Tetragonal CaHfO2Te from first principles

This crystal was modelled from SrHfO2Te (I4mm; itself made from La2O2Te by substitution) by replacing Sr by Ca.

PBE: plane-wave DFT (GPAW), gave the structure
HSE06: hybrid DFT (VASP), at the PBE geometry
SevenNet-0: machine-learned potential, relaxed for itself

Computing times, on virtual CPUs of a shared server
Method | k-points | One run
PBE (GPAW) | 7×7×7 | 3.4 min on 2 CPUs
mBJ (VASP) | 7×7×7 | not given
HSE06 (VASP) | 4×4×4 | not given
SevenNet-0 | n/a | under 1 s on 1 CPU
One run is the wall time to compute the 5-atom cell from scratch, at fixed geometry with those k-points, plus any analysis of its bands, orbitals and charges, which differs between methods.

Spin-orbit coupling is left out of the properties listed below, though the crystal holds Te. A review of the runs doubts the band gap from mBJ (VASP), as the run may have ended in a false, metastable or unconverged electronic or spin state.

Property | Method and value
Band gap (eV) | PBE gives 0.13, HSE06 gives 0.67
Formation energy (eV/atom) | PBE gives −2.533, SevenNet-0 gives −2.628
Volume per atom (Å³) | PBE gives 18.01, SevenNet-0 gives 17.91
Bulk modulus (GPa) | SevenNet-0 gives 81
Shear modulus (GPa) | SevenNet-0 gives 23
Highest TO phonon at Γ (cm⁻¹) | PBE gives 540, SevenNet-0 gives 511

At 0 K, PBE finds no imaginary vibration at the zone centre.

The crystal is tetragonal (I4mm). Its primitive cell in extended XYZ format, in Å:
5
Lattice="0 -3.7949 0 -3.7949 0 0 1.8974 -1.8974 -6.2518" pbc="T T T"
O -1.897 -3.795 -2.976
O 0 -1.897 -2.976
Ca 0 -3.795 -4.301
Te 0 -3.795 -0.156
Hf -1.897 -1.897 -2.093

Ca has 4 O at 2.31 and 4 Te at 3.41 Å.